Relaxed structures: InAl3N2P2

In InAl3N2P2, one In atom in 4 was replaced by Si or Sn. All runs used one cell of 32 atoms, in which the atoms and the lattice relaxed.

InAl3N2P2 (Pm), relaxed in r2SCAN (VASP):
{"group": "Pm", "cell": {"a": 5.889, "b": 3.496, "c": 6.19, "beta": 92.46}, "sites": [["Al", "1a", 0.5366, 0, 0.1364], ["Al", "1b", 0.4758, 0.5, 0.7037], ["Al", "1b", 0.959, 0.5, 0.2936], ["In", "1a", 0.0438, 0, 0.8721], ["N", "1a", 0.4148, 0, 0.8442], ["N", "1a", 0.8606, 0, 0.176], ["P", "1b", 0.3656, 0.5, 0.3222], ["P", "1b", 0.8638, 0.5, 0.6517]]}

InAl3N2P2 (Pm), relaxed in PBEsol (GPAW):
{"group": "Pm", "cell": {"a": 5.881, "b": 3.5, "c": 6.192, "beta": 92.32}, "sites": [["Al", "1a", 0.5374, 0, 0.1368], ["Al", "1b", 0.4729, 0.5, 0.7053], ["Al", "1b", 0.9599, 0.5, 0.2915], ["In", "1a", 0.0437, 0, 0.8719], ["N", "1a", 0.4128, 0, 0.8447], ["N", "1a", 0.8631, 0, 0.1745], ["P", "1b", 0.3669, 0.5, 0.3239], ["P", "1b", 0.8633, 0.5, 0.6513]]}

Si substituting for In in InAl3N2P2 (Pm), 1 in 4, relaxed in r2SCAN (VASP):
32
Lattice="-5.7419 0 6.0508 5.9008 0 6.1963 -5.8214 6.9731 -0.0727" pbc="T T T"
In 0.292 0 0.793
N -3.367 3.519 0.908
Al -2.934 5.234 1.757
P -0.896 1.684 2.182
P -3.629 5.19 4.033
P -3.608 1.699 4.132
P 2.192 1.783 4.106
Al -5.969 5.17 4.294
Al -0.147 1.803 4.367
N -6.559 3.428 4.931
N -0.738 3.545 5.003
Al -2.621 3.488 5.244
Al -2.529 0 5.335
N -0.546 0 5.316
Al 3.07 0 5.278
In -5.477 3.335 6.849
Si 0.31 0 6.913
In 0.344 3.638 6.922
N 2.127 0 7.022
N -3.287 3.454 7.031
N -3.225 0 7.089
Al -2.854 1.739 7.881
Al -3.103 5.203 7.894
Al 2.718 1.77 7.967
P -6.314 5.32 8.034
P -0.492 1.653 8.107
P -0.817 5.289 8.305
P -3.529 5.274 10.256
Al -5.93 5.29 10.379
Al -0.109 1.683 10.452
N -0.78 0 11.135
Al -2.542 3.485 11.368

Si substituting for In in InAl3N2P2 (Pm), 1 in 4, relaxed in PBEsol (GPAW):
32
Lattice="-5.7268 0 6.0566 5.8693 0 6.187 -5.798 7.0165 -0.0652" pbc="T T T"
In 0.278 0 0.816
N -3.369 3.54 0.912
Al -2.949 5.267 1.744
P -0.893 1.699 2.178
P -3.602 5.23 4.035
P -3.588 1.712 4.127
P 2.196 1.786 4.1
Al -5.947 5.207 4.316
Al -0.149 1.81 4.381
N -6.519 3.447 4.944
N -0.721 3.569 5.009
Al -2.613 3.511 5.247
Al -2.525 0 5.326
N -0.546 0 5.304
Al 3.071 0 5.288
Si 0.301 0 6.904
In -5.472 3.369 6.861
In 0.326 3.648 6.926
N 2.118 0 7.022
N -3.297 3.477 7.034
N -3.262 0 7.076
Al -2.877 1.75 7.866
Al 2.672 1.775 7.945
Al -3.126 5.241 7.879
P -6.305 5.358 8.038
P -0.507 1.658 8.103
P -0.822 5.317 8.3
P -3.516 5.304 10.249
Al -5.913 5.321 10.39
Al -0.115 1.696 10.455
N -0.75 0 11.165
Al -2.542 3.506 11.369

Sn substituting for In in InAl3N2P2 (Pm), 1 in 4, relaxed in r2SCAN (VASP):
32
Lattice="-5.751 0 6.024 6.0949 0 6.3426 -5.923 6.9757 -0.1593" pbc="T T T"
In 0.27 0 0.798
N -3.428 3.487 0.884
Al -3.067 5.24 1.75
Al -3.021 1.76 1.783
P -0.726 1.77 2.135
P -3.668 1.761 4.102
P -3.636 5.241 4.108
Al -6.045 5.231 4.2
P 2.287 1.734 4.267
Al -0.123 1.745 4.359
N -6.615 3.485 4.903
N -0.76 0 5.028
N -0.692 3.491 5.063
Al -2.648 0 5.246
Al -2.593 3.491 5.271
Al 3.336 0 5.455
In -5.445 3.501 6.792
Sn 0.481 0 6.908
In 0.478 3.475 6.952
N -3.282 0 7.055
N -3.256 3.488 7.067
N 2.715 0 7.281
Al -2.896 1.736 7.933
Al -2.849 5.215 7.966
P -6.506 5.253 8.134
P -0.583 1.723 8.293
P -0.554 5.205 8.318
P -3.496 5.215 10.286
Al -5.882 5.234 10.381
Al 0.041 1.742 10.54
N -0.517 0 11.255
Al -2.421 3.485 11.454

Sn substituting for In in InAl3N2P2 (Pm), 1 in 4, relaxed in PBEsol (GPAW):
32
Lattice="-5.7435 0 6.0234 6.0731 0 6.3287 -5.9083 6.9974 -0.1527" pbc="T T T"
In 0.271 0 0.794
N -3.432 3.5 0.886
Al -3.083 5.256 1.745
Al -3.035 1.769 1.775
P -0.728 1.774 2.129
P -3.654 1.765 4.098
P -3.624 5.256 4.104
Al -6.028 5.243 4.209
P 2.284 1.741 4.256
Al -0.12 1.754 4.362
N -6.589 3.494 4.909
N -0.734 0 5.043
N -0.681 3.503 5.062
Al -2.636 0 5.245
Al -2.587 3.5 5.266
Al 3.325 0 5.442
In -5.439 3.509 6.787
Sn 0.468 0 6.912
In 0.47 3.489 6.94
N -3.291 0 7.052
N -3.268 3.498 7.062
N 2.671 0 7.265
Al -2.918 1.742 7.921
Al -2.87 5.228 7.951
P -6.503 5.259 8.128
P -0.595 1.738 8.281
P -0.563 5.224 8.305
P -3.489 5.233 10.274
Al -5.875 5.251 10.384
Al 0.034 1.746 10.536
N -0.515 0 11.248
Al -2.422 3.497 11.442
